Relaxed structures from a DFT study of Er on Ga's site in GaN (P63mc); neutral

They can include metastable forms, forms that only their symmetry keeps from distorting, and reference structures, such as a clean host or a free molecule. Many lattices were held, and may come from another functional.

A supercell with the defect (1 Er, 35 Ga and 36 N atoms), relaxed in r2SCAN:
72
Lattice="9.567 0 0 4.7835 8.2853 0 0 0 10.3854" pbc="T T T"
Ga 3.224 1.83 0
Ga 6.343 1.83 0
Ga 7.964 4.638 0
Ga 11.169 4.638 0
Ga 6.405 7.34 0
Ga 12.729 7.34 0
N 3.185 1.839 1.962
N 6.382 1.839 1.962
N 4.783 4.603 1.952
N 7.976 4.601 1.962
N 11.158 4.601 1.962
N 6.378 7.37 1.962
N 9.567 7.365 1.95
N 12.756 7.37 1.962
N 9.567 1.842 2.144
Ga 4.783 0.918 2.595
Ga 3.19 3.683 2.594
Ga 6.377 3.683 2.594
Ga 4.783 6.443 2.594
Ga 7.975 6.446 2.595
Ga 11.159 6.446 2.595
Ga 1.608 0.913 2.655
Ga 7.959 0.913 2.655
Ga 9.567 3.698 2.655
N 4.783 0.917 4.547
N 3.192 3.684 4.546
N 6.375 3.684 4.546
N 4.783 6.441 4.546
N 7.975 6.446 4.547
N 11.158 6.446 4.547
N 1.605 0.914 4.601
N 7.962 0.914 4.601
N 9.567 3.695 4.601
Ga 3.202 1.848 5.194
Ga 6.365 1.848 5.194
Ga 9.567 1.841 5.215
Ga 4.783 4.603 5.194
Ga 7.96 4.611 5.194
Ga 11.174 4.611 5.194
Ga 12.755 7.35 5.194
Ga 6.379 7.35 5.194
Ga 9.567 7.365 5.195
N 3.206 1.852 7.136
N 6.361 1.852 7.136
N 7.954 4.612 7.136
N 11.18 4.612 7.137
N 6.377 7.344 7.137
N 12.757 7.344 7.136
N 9.567 1.841 7.202
N 4.783 4.603 7.152
N 9.567 7.364 7.151
Ga 1.636 0.896 7.752
Ga 4.783 0.921 7.793
Ga 7.931 0.896 7.752
Ga 3.19 3.683 7.792
Ga 6.376 3.683 7.792
Ga 9.567 3.73 7.752
Ga 4.783 6.442 7.792
Ga 7.971 6.443 7.793
Ga 11.162 6.443 7.793
N 1.76 0.825 9.673
N 7.807 0.825 9.673
N 4.783 0.917 9.744
N 9.567 3.873 9.673
N 7.975 6.446 9.744
N 11.158 6.446 9.744
N 3.185 3.68 9.751
N 6.382 3.68 9.751
N 4.783 6.448 9.751
Er 9.567 1.841 10.357
Ga 4.783 4.603 10.384
Ga 9.567 7.365 10.377

A supercell with the defect (1 Er, 95 Ga and 96 N atoms), relaxed in r2SCAN:
192
Lattice="12.756 0 0 6.378 11.047 0 0 0 15.5782" pbc="T T T"
Ga 6.378 1.846 0.005
Ga 4.786 4.605 -0.001
Ga 7.972 4.604 -0.001
Ga 6.379 7.364 -0.001
Ga 9.564 7.363 0.005
Ga 15.949 7.363 0.005
N 3.189 1.839 1.959
N 6.377 1.843 1.961
N 9.565 1.839 1.958
N 4.782 4.602 1.957
N 7.973 4.602 1.956
N 11.162 4.604 1.958
N 14.349 4.604 1.958
N 6.377 7.365 1.956
N 9.565 7.363 1.961
N 12.755 7.363 1.955
N 15.946 7.363 1.961
N 7.974 10.126 1.958
N 11.16 10.126 1.955
N 14.351 10.126 1.955
N 17.537 10.125 1.958
N 12.755 1.84 2.126
Ga 1.61 0.911 2.643
Ga 4.785 0.919 2.601
Ga 7.969 0.919 2.601
Ga 11.145 0.911 2.643
Ga 3.188 3.681 2.598
Ga 6.378 3.683 2.597
Ga 9.567 3.681 2.599
Ga 12.755 3.7 2.643
Ga 4.784 6.443 2.597
Ga 7.971 6.443 2.597
Ga 11.161 6.446 2.601
Ga 14.35 6.446 2.601
Ga 6.377 9.206 2.599
Ga 9.568 9.204 2.601
Ga 12.755 9.205 2.593
Ga 15.942 9.203 2.601
N 12.757 9.206 4.55
N 1.609 0.913 4.589
N 4.786 0.921 4.556
N 7.972 0.921 4.556
N 11.149 0.913 4.589
N 3.189 3.682 4.557
N 6.379 3.684 4.552
N 9.569 3.682 4.557
N 12.757 3.698 4.589
N 4.785 6.444 4.552
N 7.973 6.444 4.552
N 11.162 6.445 4.556
N 14.352 6.445 4.556
N 6.379 9.208 4.557
N 9.568 9.205 4.556
N 15.945 9.205 4.556
Ga 3.196 1.843 5.208
Ga 6.379 1.843 5.193
Ga 9.561 1.843 5.208
Ga 12.757 1.842 5.192
Ga 4.785 4.604 5.192
Ga 7.973 4.604 5.192
Ga 11.158 4.608 5.208
Ga 14.356 4.608 5.208
Ga 6.379 7.364 5.192
Ga 9.567 7.365 5.193
Ga 12.757 7.367 5.193
Ga 15.947 7.365 5.193
Ga 7.976 10.121 5.208
Ga 11.164 10.126 5.193
Ga 14.35 10.126 5.193
Ga 17.538 10.121 5.208
N 6.377 1.842 7.147
N 4.785 4.603 7.146
N 7.97 4.604 7.146
N 6.377 7.362 7.146
N 9.565 7.364 7.147
N 12.755 7.366 7.147
N 15.945 7.363 7.147
N 11.162 10.125 7.147
N 14.348 10.125 7.147
N 3.19 1.841 7.161
N 9.564 1.841 7.161
N 12.755 1.841 7.154
N 11.16 4.604 7.161
N 14.351 4.604 7.161
N 7.972 10.124 7.161
N 17.538 10.124 7.161
Ga 1.591 0.922 7.795
Ga 4.786 0.918 7.788
Ga 7.969 0.918 7.788
Ga 11.164 0.922 7.795
Ga 3.193 3.685 7.789
Ga 6.377 3.683 7.788
Ga 9.562 3.685 7.789
Ga 12.755 3.679 7.795
Ga 4.783 6.443 7.788
Ga 7.971 6.443 7.788
Ga 11.161 6.447 7.788
Ga 14.35 6.447 7.788
Ga 6.377 9.2 7.789
Ga 9.57 9.204 7.788
Ga 12.755 9.205 7.789
Ga 15.941 9.203 7.788
N 4.788 0.918 9.74
N 7.969 0.918 9.74
N 3.195 3.686 9.739
N 6.379 3.684 9.743
N 9.562 3.686 9.74
N 4.785 6.444 9.743
N 7.973 6.445 9.743
N 11.163 6.45 9.741
N 14.351 6.45 9.741
N 6.379 9.2 9.74
N 9.572 9.205 9.741
N 12.757 9.206 9.744
N 15.941 9.204 9.74
N 1.592 0.923 9.756
N 11.165 0.923 9.756
N 12.757 3.68 9.756
Ga 3.198 1.846 10.372
Ga 6.379 1.843 10.382
Ga 9.559 1.846 10.372
Ga 12.756 1.842 10.41
Ga 4.786 4.605 10.386
Ga 7.971 4.605 10.386
Ga 11.155 4.609 10.372
Ga 14.359 4.609 10.372
Ga 6.379 7.363 10.386
Ga 9.567 7.365 10.382
Ga 12.757 7.366 10.384
Ga 15.946 7.365 10.382
Ga 7.974 10.118 10.372
Ga 11.163 10.127 10.384
Ga 14.35 10.127 10.384
Ga 17.539 10.118 10.372
N 3.208 1.849 12.32
N 6.377 1.844 12.335
N 9.546 1.849 12.319
N 4.785 4.604 12.342
N 7.97 4.604 12.342
N 11.144 4.615 12.32
N 14.367 4.615 12.32
N 6.377 7.362 12.342
N 9.564 7.363 12.335
N 12.755 7.364 12.34
N 15.947 7.362 12.335
N 7.974 10.105 12.32
N 11.161 10.126 12.34
N 14.349 10.126 12.34
N 17.536 10.105 12.32
N 12.755 1.84 12.399
Ga 1.642 0.893 12.946
Ga 11.112 0.892 12.945
Ga 12.756 3.737 12.946
Ga 4.79 0.921 12.979
Ga 7.964 0.921 12.978
Ga 3.19 3.683 12.977
Ga 6.377 3.682 12.981
Ga 9.565 3.683 12.976
Ga 4.783 6.444 12.981
Ga 7.972 6.444 12.981
Ga 11.157 6.45 12.979
Ga 14.354 6.45 12.979
Ga 6.377 9.204 12.976
Ga 9.57 9.199 12.979
Ga 12.755 9.205 12.981
Ga 15.941 9.198 12.978
N 1.776 0.818 14.868
N 10.98 0.816 14.868
N 4.819 0.916 14.933
N 7.937 0.916 14.933
N 3.188 3.682 14.938
N 6.379 3.685 14.939
N 9.571 3.681 14.938
N 12.758 3.891 14.868
N 4.786 6.444 14.939
N 7.972 6.444 14.938
N 11.149 6.477 14.933
N 14.364 6.477 14.933
N 6.378 9.211 14.938
N 9.589 9.178 14.933
N 12.756 9.206 14.936
N 15.923 9.178 14.933
Er 12.754 1.839 15.53
Ga 3.243 1.83 15.575
Ga 9.512 1.829 15.575
Ga 11.146 4.657 15.574
Ga 14.368 4.656 15.574
Ga 12.756 7.37 15.574
Ga 8.012 10.086 15.575
Ga 11.166 10.124 15.574
Ga 14.346 10.124 15.574
Ga 17.501 10.086 15.574

A supercell with the defect (1 Er, 35 Ga and 36 N atoms), relaxed in HSE06 with r2SCAN's correction to the forces for the k-mesh:
72
Lattice="9.5511 0 0 4.7755 8.2715 0 0 0 10.3603" pbc="T T T"
N 4.773 4.593 1.946
N 9.548 7.35 1.944
N 3.177 1.834 1.955
N 6.369 1.834 1.955
N 7.96 4.591 1.955
N 11.137 4.591 1.955
N 6.365 7.354 1.955
N 12.732 7.354 1.955
N 9.549 1.836 2.136
Ga 1.603 0.909 2.645
Ga 4.773 0.914 2.586
Ga 7.944 0.909 2.645
Ga 3.182 3.675 2.584
Ga 6.364 3.675 2.584
Ga 9.549 3.69 2.645
Ga 4.773 6.43 2.584
Ga 7.959 6.433 2.586
Ga 11.138 6.433 2.586
N 4.778 0.918 4.534
N 3.189 3.68 4.534
N 6.367 3.68 4.534
N 4.778 6.432 4.534
N 7.965 6.438 4.534
N 11.143 6.437 4.534
N 1.605 0.915 4.588
N 7.951 0.915 4.588
N 9.554 3.691 4.588
Ga 3.199 1.847 5.179
Ga 6.357 1.847 5.179
Ga 9.553 1.84 5.198
Ga 4.778 4.597 5.178
Ga 7.949 4.606 5.178
Ga 11.157 4.606 5.179
Ga 6.371 7.34 5.179
Ga 12.736 7.34 5.179
Ga 9.553 7.355 5.179
N 3.198 1.846 7.117
N 6.348 1.846 7.118
N 4.773 4.593 7.133
N 7.939 4.602 7.117
N 11.158 4.602 7.118
N 6.364 7.33 7.118
N 9.548 7.35 7.132
N 12.733 7.33 7.117
N 9.548 1.835 7.183
Ga 1.631 0.893 7.731
Ga 7.915 0.893 7.731
Ga 9.549 3.722 7.73
Ga 4.773 0.918 7.771
Ga 3.183 3.675 7.769
Ga 6.364 3.675 7.769
Ga 4.773 6.43 7.769
Ga 7.956 6.431 7.771
Ga 11.141 6.431 7.771
N 1.759 0.826 9.648
N 7.797 0.826 9.648
N 9.554 3.868 9.648
N 4.778 0.918 9.718
N 3.183 3.676 9.726
N 6.374 3.676 9.726
N 4.778 6.44 9.726
N 7.965 6.437 9.718
N 11.143 6.437 9.718
Er 9.553 1.84 10.327
Ga 9.553 7.355 10.349
Ga 3.221 1.829 10.357
Ga 6.334 1.829 10.357
Ga 4.778 4.597 10.356
Ga 7.954 4.634 10.357
Ga 11.153 4.634 10.357
Ga 6.397 7.33 10.357
Ga 12.71 7.329 10.357

A supercell with the defect (1 Er, 35 Ga and 36 N atoms), relaxed in PBEsol with r2SCAN's correction to the forces for the k-mesh:
72
Lattice="9.5416 0 0 4.7708 8.2633 0 0 0 10.3637" pbc="T T T"
N 4.768 4.588 1.945
N 9.539 7.342 1.943
N 3.174 1.832 1.955
N 6.362 1.832 1.955
N 7.952 4.586 1.955
N 11.125 4.586 1.955
N 6.358 7.347 1.955
N 12.719 7.347 1.955
N 9.539 1.834 2.137
Ga 1.601 0.908 2.646
Ga 4.768 0.913 2.588
Ga 7.935 0.908 2.646
Ga 3.179 3.671 2.587
Ga 6.357 3.671 2.586
Ga 9.539 3.686 2.646
Ga 4.768 6.423 2.586
Ga 7.951 6.426 2.588
Ga 11.126 6.426 2.588
N 4.774 0.917 4.534
N 3.187 3.677 4.534
N 6.361 3.677 4.534
N 4.774 6.426 4.534
N 7.958 6.432 4.534
N 11.132 6.432 4.534
N 1.604 0.914 4.588
N 7.943 0.914 4.588
N 9.545 3.688 4.588
Ga 3.197 1.846 5.181
Ga 6.35 1.846 5.181
Ga 9.544 1.839 5.2
Ga 4.774 4.593 5.182
Ga 7.942 4.602 5.181
Ga 11.147 4.602 5.181
Ga 6.365 7.333 5.181
Ga 9.544 7.348 5.182
Ga 12.724 7.333 5.181
N 3.195 1.845 7.119
N 6.341 1.845 7.119
N 4.768 4.588 7.135
N 7.93 4.597 7.119
N 11.147 4.597 7.119
N 6.357 7.322 7.119
N 9.539 7.342 7.134
N 12.72 7.321 7.119
N 9.538 1.833 7.181
Ga 1.628 0.892 7.733
Ga 7.907 0.892 7.733
Ga 9.539 3.717 7.733
Ga 4.768 0.917 7.776
Ga 3.179 3.671 7.774
Ga 6.357 3.671 7.774
Ga 4.768 6.423 7.773
Ga 7.948 6.424 7.775
Ga 11.13 6.424 7.776
N 1.759 0.825 9.648
N 7.788 0.824 9.648
N 9.545 3.866 9.648
N 4.774 0.918 9.721
N 3.181 3.673 9.728
N 6.368 3.673 9.728
N 4.774 6.433 9.728
N 7.957 6.431 9.721
N 11.132 6.43 9.721
Er 9.543 1.838 10.334
Ga 3.216 1.829 10.362
Ga 6.33 1.829 10.362
Ga 4.774 4.593 10.361
Ga 7.946 4.628 10.362
Ga 11.143 4.627 10.362
Ga 6.389 7.323 10.362
Ga 9.544 7.348 10.354
Ga 12.699 7.323 10.363
